Relaxed structures: TaPtSe4

In TaPtSe4, every Se atom was replaced by S or Te. Each began in the structure of TaPtSe4, and the atoms and the lattice relaxed within its symmetry.

TaPtS4 (C2/m), held on the lattice of TaPtSe4, relaxed in PBE+D3(BJ) (VASP):
{"group": "C2/m", "cell": {"a": 13.083, "b": 3.617, "c": 6.246, "beta": 118.34}, "sites": [["Pt", "2d", 0, 0.5, 0.5], ["S", "4i", 0.1125, 0, 0.448], ["S", "4i", 0.1175, 0.5, 0.9432], ["Ta", "2a", 0, 0, 0]]}
